Relaxed structures: TlGaSe2

Films of TlGaSe2 with (100) faces were cut to different thicknesses. Each has the bulk's composition, and bare surfaces. The in-plane lattice was held at the bulk's, and all atoms relaxed.

The (100) surface of TlGaSe2 (I4/mcm), 4.0 Å film, relaxed in r2SCAN (VASP):
8
Lattice="8.1311 0 0 0 6.456 0 0 0 15.6103" pbc="T T F"
Se 1.359 0 6.576
Se 6.772 3.228 6.576
Ga 0 1.614 7.805
Tl 4.066 1.614 7.805
Ga 0 4.842 7.805
Tl 4.066 4.842 7.805
Se 6.772 0 9.035
Se 1.359 3.228 9.035

The (100) surface of TlGaSe2 (I4/mcm), 4.0 Å film, relaxed in PBEsol (Quantum ESPRESSO):
8
Lattice="7.9535 0 0 0 6.393 0 0 0 15.6103" pbc="T T F"
Se 1.353 0 6.553
Se 6.601 3.197 6.553
Ga 0 1.598 7.805
Tl 3.977 1.598 7.805
Ga 0 4.795 7.805
Tl 3.977 4.795 7.805
Se 6.601 0 9.058
Se 1.353 3.197 9.058

The (100) surface of TlGaSe2 (I4/mcm), 8.0 Å film, relaxed in r2SCAN (VASP):
16
Lattice="8.1311 0 0 0 6.456 0 0 0 19.5865" pbc="T T F"
Se 1.317 0 6.465
Se 6.815 3.228 6.465
Ga 0 1.614 7.67
Ga 0 4.842 7.67
Tl 4.066 1.614 7.985
Tl 4.066 4.842 7.985
Se 6.844 0 9.043
Se 1.287 3.228 9.043
Se 2.779 0 10.544
Se 5.353 3.228 10.544
Tl 0 1.614 11.602
Tl 0 4.842 11.602
Ga 4.066 1.614 11.917
Ga 4.066 4.842 11.917
Se 5.382 0 13.121
Se 2.749 3.228 13.121

The (100) surface of TlGaSe2 (I4/mcm), 8.0 Å film, relaxed in PBEsol (Quantum ESPRESSO):
16
Lattice="7.9535 0 0 0 6.393 0 0 0 19.5865" pbc="T T F"
Se 1.312 0 6.521
Se 6.641 3.197 6.521
Ga 0 1.598 7.753
Ga 0 4.795 7.753
Tl 3.977 1.598 7.968
Tl 3.977 4.795 7.968
Se 6.653 0 9.126
Se 1.301 3.197 9.126
Se 2.676 0 10.46
Se 5.278 3.197 10.46
Tl 0 1.598 11.618
Tl 0 4.795 11.618
Ga 3.977 1.598 11.833
Ga 3.977 4.795 11.833
Se 5.289 0 13.065
Se 2.664 3.197 13.065

The (100) surface of TlGaSe2 (I4/mcm), 11.9 Å film, relaxed in r2SCAN (VASP):
24
Lattice="8.1311 0 0 0 6.456 0 0 0 23.5627" pbc="T T F"
Se 1.303 0 6.483
Se 6.828 3.228 6.483
Ga 0 1.614 7.714
Ga 0 4.842 7.714
Tl 4.066 1.614 7.854
Tl 4.066 4.842 7.854
Se 6.814 0 9.044
Se 1.317 3.228 9.044
Se 2.782 0 10.475
Se 5.349 3.228 10.475
Tl 0 1.614 11.781
Ga 4.066 1.614 11.781
Tl 0 4.842 11.781
Ga 4.066 4.842 11.781
Se 5.349 0 13.088
Se 2.782 3.228 13.088
Se 1.317 0 14.518
Se 6.814 3.228 14.518
Tl 4.066 1.614 15.709
Tl 4.066 4.842 15.709
Ga 0 1.614 15.848
Ga 0 4.842 15.848
Se 6.828 0 17.08
Se 1.303 3.228 17.08

The (100) surface of TlGaSe2 (I4/mcm), 11.9 Å film, relaxed in PBEsol (Quantum ESPRESSO):
24
Lattice="7.9535 0 0 0 6.393 0 0 0 23.5627" pbc="T T F"
Se 1.301 0 6.561
Se 6.653 3.197 6.561
Ga 0 1.598 7.81
Ga 0 4.795 7.81
Tl 3.977 1.598 7.921
Tl 3.977 4.795 7.921
Se 6.626 0 9.149
Se 1.328 3.197 9.149
Se 2.683 0 10.461
Se 5.27 3.197 10.461
Tl 0 1.598 11.781
Ga 3.977 1.598 11.781
Tl 0 4.795 11.781
Ga 3.977 4.795 11.781
Se 5.27 0 13.102
Se 2.683 3.197 13.102
Se 1.328 0 14.414
Se 6.626 3.197 14.414
Tl 3.977 1.598 15.641
Tl 3.977 4.795 15.641
Ga 0 1.598 15.752
Ga 0 4.795 15.752
Se 6.653 0 17.002
Se 1.301 3.197 17.002

The (100) surface of TlGaSe2 (I4/mcm), 15.9 Å film, relaxed in r2SCAN (VASP):
32
Lattice="8.1311 0 0 0 6.456 0 0 0 27.5388" pbc="T T F"
Se 1.311 0 6.397
Se 6.82 3.228 6.397
Ga 0 1.614 7.617
Ga 0 4.842 7.617
Tl 4.066 1.614 7.817
Tl 4.066 4.842 7.817
Se 6.822 0 8.957
Se 1.31 3.228 8.957
Se 2.791 0 10.441
Se 5.34 3.228 10.441
Tl 0 1.614 11.658
Tl 0 4.842 11.658
Ga 4.066 1.614 11.768
Ga 4.066 4.842 11.768
Se 5.365 0 13.046
Se 2.766 3.228 13.046
Se 1.299 0 14.493
Se 6.832 3.228 14.493
Ga 0 1.614 15.771
Ga 0 4.842 15.771
Tl 4.066 1.614 15.881
Tl 4.066 4.842 15.881
Se 6.856 0 17.098
Se 1.275 3.228 17.098
Se 2.756 0 18.582
Se 5.375 3.228 18.582
Tl 0 1.614 19.722
Tl 0 4.842 19.722
Ga 4.066 1.614 19.922
Ga 4.066 4.842 19.922
Se 5.377 0 21.142
Se 2.754 3.228 21.142

The (100) surface of TlGaSe2 (I4/mcm), 15.9 Å film, relaxed in PBEsol (Quantum ESPRESSO):
32
Lattice="7.9535 0 0 0 6.393 0 0 0 27.5388" pbc="T T F"
Se 1.308 0 6.546
Se 6.646 3.197 6.546
Ga 0 1.598 7.787
Ga 0 4.795 7.787
Tl 3.977 1.598 7.934
Tl 3.977 4.795 7.934
Se 6.63 0 9.131
Se 1.323 3.197 9.131
Se 2.691 0 10.478
Se 5.262 3.197 10.478
Tl 0 1.598 11.737
Tl 0 4.795 11.737
Ga 3.977 1.598 11.813
Ga 3.977 4.795 11.813
Se 5.289 0 13.104
Se 2.664 3.197 13.104
Se 1.312 0 14.435
Se 6.641 3.197 14.435
Ga 0 1.598 15.726
Ga 0 4.795 15.726
Tl 3.977 1.598 15.802
Tl 3.977 4.795 15.802
Se 6.668 0 17.06
Se 1.285 3.197 17.06
Se 2.654 0 18.408
Se 5.3 3.197 18.408
Tl 0 1.598 19.605
Tl 0 4.795 19.605
Ga 3.977 1.598 19.752
Ga 3.977 4.795 19.752
Se 5.285 0 20.993
Se 2.669 3.197 20.993
